Relaxed structures: Cr

The crystal structure of Cr was changed from bcc to fcc or hcp. The composition was held, and the atoms and the lattice relaxed within each structure's symmetry.

Cr (Fm-3m), unstable to distortion according to a learned potential, relaxed in PBE:
{"group": "Fm-3m", "cell": {"a": 3.622}, "sites": [["Cr", "4a", 0, 0, 0]]}

Cr (P63/mmc), unstable to distortion according to a learned potential, relaxed in PBE:
{"group": "P6_3/mmc", "cell": {"a": 2.485, "c": 4.456}, "sites": [["Cr", "2c", "1/3", "2/3", 0.25]]}
